Relaxed structures: Sr2PdNi3Ge4

In Sr2PdNi3Ge4, one Ge atom in 12 (site 1 of 3) was replaced by Al, Ga or As. All runs used one cell of 30 atoms, in which the atoms and the lattice relaxed.

Sr2PdNi3Ge4 (C222), relaxed in PBEsol:
{"group": "C222", "cell": {"a": 5.946, "b": 5.949, "c": 9.833}, "sites": [["Ge", "2c", 0, 0.5, 0.5], ["Ge", "2d", 0, 0, 0.5], ["Ge", "4k", 0.25, 0.25, 0.1311], ["Ni", "2a", 0, 0, 0], ["Ni", "4k", 0.25, 0.25, 0.3787], ["Pd", "2b", 0, 0.5, 0], ["Sr", "4k", 0.25, 0.25, 0.7461]]}

Al substituting for Ge (site 1 of 3) in Sr2PdNi3Ge4 (C222), 1 in 12, relaxed in PBEsol:
{"group": "C222", "cell": {"a": 5.938, "b": 17.8, "c": 9.878}, "sites": [["Al", "2c", 0, 0.5, 0.5], ["Ge", "2d", 0, 0, 0.5], ["Ge", "4h", 0, 0.1666, 0.5], ["Ge", "4h", 0, 0.3372, 0.5], ["Ge", "4k", 0.25, 0.25, 0.1341], ["Ge", "8l", 0.2486, 0.416, 0.8696], ["Ni", "2a", 0, 0, 0], ["Ni", "4g", 0, 0.332, 0], ["Ni", "4k", 0.25, 0.25, 0.3819], ["Ni", "8l", 0.2459, 0.0836, 0.6251], ["Pd", "2b", 0, 0.5, 0], ["Pd", "4g", 0, 0.1677, 0], ["Sr", "4k", 0.25, 0.25, 0.7441], ["Sr", "8l", 0.2475, 0.0837, 0.2513]]}

Al substituting for Ge (site 1 of 3) in Sr2PdNi3Ge4 (C222), 1 in 12, relaxed in r2SCAN:
{"group": "C222", "cell": {"a": 5.998, "b": 17.958, "c": 9.928}, "sites": [["Al", "2c", 0, 0.5, 0.5], ["Ge", "2d", 0, 0, 0.5], ["Ge", "4h", 0, 0.166, 0.5], ["Ge", "4h", 0, 0.3382, 0.5], ["Ge", "4k", 0.25, 0.25, 0.1326], ["Ge", "8l", 0.2485, 0.4159, 0.8713], ["Ni", "2a", 0, 0, 0], ["Ni", "4g", 0, 0.3318, 0], ["Ni", "4k", 0.25, 0.25, 0.3845], ["Ni", "8l", 0.2461, 0.0834, 0.6244], ["Pd", "2b", 0, 0.5, 0], ["Pd", "4g", 0, 0.1679, 0], ["Sr", "4k", 0.25, 0.25, 0.7436], ["Sr", "8l", 0.2473, 0.0837, 0.2507]]}

Al substituting for Ge (site 1 of 3) in Sr2PdNi3Ge4 (C222), 1 in 12, relaxed in HSE06:
{"group": "C222", "cell": {"a": 6.04, "b": 17.986, "c": 9.874}, "sites": [["Al", "2c", 0, 0.5, 0.5], ["Ge", "2d", 0, 0, 0.5], ["Ge", "4h", 0, 0.1666, 0.5], ["Ge", "4h", 0, 0.3374, 0.5], ["Ge", "4k", 0.25, 0.25, 0.127], ["Ge", "8l", 0.247, 0.4161, 0.8743], ["Ni", "2a", 0, 0, 0], ["Ni", "4g", 0, 0.3318, 0], ["Ni", "4k", 0.25, 0.25, 0.3851], ["Ni", "8l", 0.2471, 0.0835, 0.6229], ["Pd", "2b", 0, 0.5, 0], ["Pd", "4g", 0, 0.1665, 0], ["Sr", "4k", 0.25, 0.25, 0.744], ["Sr", "8l", 0.246, 0.0838, 0.2517]]}

Ga substituting for Ge (site 1 of 3) in Sr2PdNi3Ge4 (C222), 1 in 12, relaxed in PBEsol:
{"group": "C222", "cell": {"a": 5.95, "b": 17.823, "c": 9.842}, "sites": [["Ga", "2c", 0, 0.5, 0.5], ["Ge", "2d", 0, 0, 0.5], ["Ge", "4h", 0, 0.1676, 0.5], ["Ge", "4h", 0, 0.3349, 0.5], ["Ge", "4k", 0.25, 0.25, 0.1315], ["Ge", "8l", 0.2491, 0.4167, 0.8686], ["Ni", "2a", 0, 0, 0], ["Ni", "4g", 0, 0.333, 0], ["Ni", "4k", 0.25, 0.25, 0.3792], ["Ni", "8l", 0.2463, 0.0843, 0.6229], ["Pd", "2b", 0, 0.5, 0], ["Pd", "4g", 0, 0.1665, 0], ["Sr", "4k", 0.25, 0.25, 0.7462], ["Sr", "8l", 0.2489, 0.0835, 0.2533]]}

Ga substituting for Ge (site 1 of 3) in Sr2PdNi3Ge4 (C222), 1 in 12, relaxed in r2SCAN:
{"group": "C222", "cell": {"a": 6.013, "b": 17.983, "c": 9.889}, "sites": [["Ga", "2c", 0, 0.5, 0.5], ["Ge", "2d", 0, 0, 0.5], ["Ge", "4h", 0, 0.1675, 0.5], ["Ge", "4h", 0, 0.3352, 0.5], ["Ge", "4k", 0.25, 0.25, 0.1298], ["Ge", "8l", 0.249, 0.4167, 0.8701], ["Ni", "2a", 0, 0, 0], ["Ni", "4g", 0, 0.333, 0], ["Ni", "4k", 0.25, 0.25, 0.3811], ["Ni", "8l", 0.2464, 0.0842, 0.6217], ["Pd", "2b", 0, 0.5, 0], ["Pd", "4g", 0, 0.1664, 0], ["Sr", "4k", 0.25, 0.25, 0.7462], ["Sr", "8l", 0.2487, 0.0836, 0.2529]]}

Ga substituting for Ge (site 1 of 3) in Sr2PdNi3Ge4 (C222), 1 in 12, relaxed in HSE06:
{"group": "C222", "cell": {"a": 6.052, "b": 18.014, "c": 9.844}, "sites": [["Ga", "2c", 0, 0.5, 0.5], ["Ge", "2d", 0, 0, 0.5], ["Ge", "4h", 0, 0.1684, 0.5], ["Ge", "4h", 0, 0.3344, 0.5], ["Ge", "4k", 0.25, 0.25, 0.124], ["Ge", "8l", 0.2481, 0.4171, 0.873], ["Ni", "2a", 0, 0, 0], ["Ni", "4g", 0, 0.3333, 0], ["Ni", "4k", 0.25, 0.25, 0.3811], ["Ni", "8l", 0.2465, 0.0848, 0.62], ["Pd", "2b", 0, 0.5, 0], ["Pd", "4g", 0, 0.1653, 0], ["Sr", "4k", 0.25, 0.25, 0.7468], ["Sr", "8l", 0.2476, 0.0838, 0.2537]]}

As substituting for Ge (site 1 of 3) in Sr2PdNi3Ge4 (C222), 1 in 12, relaxed in PBEsol:
{"group": "C222", "cell": {"a": 5.973, "b": 17.889, "c": 9.771}, "sites": [["As", "2c", 0, 0.5, 0.5], ["Ge", "2d", 0, 0, 0.5], ["Ge", "4h", 0, 0.1675, 0.5], ["Ge", "4h", 0, 0.3303, 0.5], ["Ge", "4k", 0.25, 0.25, 0.128], ["Ge", "8l", 0.2496, 0.0826, 0.8677], ["Ni", "2a", 0, 0, 0], ["Ni", "4g", 0, 0.3345, 0], ["Ni", "4k", 0.25, 0.25, 0.3756], ["Ni", "8l", 0.2479, 0.4162, 0.618], ["Pd", "2b", 0, 0.5, 0], ["Pd", "4g", 0, 0.1652, 0], ["Sr", "4k", 0.25, 0.25, 0.7482], ["Sr", "8l", 0.2493, 0.4167, 0.2558]]}

As substituting for Ge (site 1 of 3) in Sr2PdNi3Ge4 (C222), 1 in 12, relaxed in r2SCAN:
{"group": "C222", "cell": {"a": 6.036, "b": 18.055, "c": 9.819}, "sites": [["As", "2c", 0, 0.5, 0.5], ["Ge", "2d", 0, 0, 0.5], ["Ge", "4h", 0, 0.1679, 0.5], ["Ge", "4h", 0, 0.3296, 0.5], ["Ge", "4k", 0.25, 0.25, 0.1263], ["Ge", "8l", 0.2496, 0.0826, 0.8695], ["Ni", "2a", 0, 0, 0], ["Ni", "4g", 0, 0.3344, 0], ["Ni", "4k", 0.25, 0.25, 0.3765], ["Ni", "8l", 0.2482, 0.4158, 0.6158], ["Pd", "2b", 0, 0.5, 0], ["Pd", "4g", 0, 0.1652, 0], ["Sr", "4k", 0.25, 0.25, 0.7488], ["Sr", "8l", 0.2493, 0.4167, 0.2558]]}

As substituting for Ge (site 1 of 3) in Sr2PdNi3Ge4 (C222), 1 in 12, relaxed in HSE06:
{"group": "C222", "cell": {"a": 6.058, "b": 18.077, "c": 9.807}, "sites": [["As", "2c", 0, 0.5, 0.5], ["Ge", "2d", 0, 0, 0.5], ["Ge", "4h", 0, 0.1681, 0.5], ["Ge", "4h", 0, 0.3292, 0.5], ["Ge", "4k", 0.25, 0.25, 0.1228], ["Ge", "8l", 0.2493, 0.0826, 0.874], ["Ni", "2a", 0, 0, 0], ["Ni", "4g", 0, 0.3342, 0], ["Ni", "4k", 0.25, 0.25, 0.3777], ["Ni", "8l", 0.2475, 0.4159, 0.6122], ["Pd", "2b", 0, 0.5, 0], ["Pd", "4g", 0, 0.1656, 0], ["Sr", "4k", 0.25, 0.25, 0.7482], ["Sr", "8l", 0.2489, 0.4168, 0.2564]]}
